Relaxed structures: In2SeS

In In2SeS at 4.5 GPa, every In atom was replaced by Al or Ga. Each began in the structure of In2SeS, and the atoms and the lattice relaxed at 4.5 GPa within its symmetry.

Al2SeS (P3m1), at 4.5 GPa, relaxed in PBE+D3(BJ) (VASP):
{"group": "P3m1", "cell": {"a": 3.555, "c": 15.118}, "sites": [["Al", "1b", "1/3", "2/3", 0.425], ["Al", "1b", "1/3", "2/3", 0.5919], ["Al", "1c", "2/3", "1/3", 0.0749], ["Al", "1c", "2/3", "1/3", 0.908], ["S", "1a", 0, 0, 0.8395], ["S", "1c", "2/3", "1/3", 0.6606], ["Se", "1a", 0, 0, 0.1565], ["Se", "1c", "2/3", "1/3", 0.3436]]}

Ga2SeS (P3m1), at 4.5 GPa, relaxed in PBE+D3(BJ) (VASP):
{"group": "P3m1", "cell": {"a": 3.601, "c": 14.746}, "sites": [["Ga", "1b", "1/3", "2/3", 0.4269], ["Ga", "1b", "1/3", "2/3", 0.5897], ["Ga", "1c", "2/3", "1/3", 0.0731], ["Ga", "1c", "2/3", "1/3", 0.9103], ["S", "1a", 0, 0, 0.8388], ["S", "1c", "2/3", "1/3", 0.661], ["Se", "1a", 0, 0, 0.1567], ["Se", "1c", "2/3", "1/3", 0.3435]]}
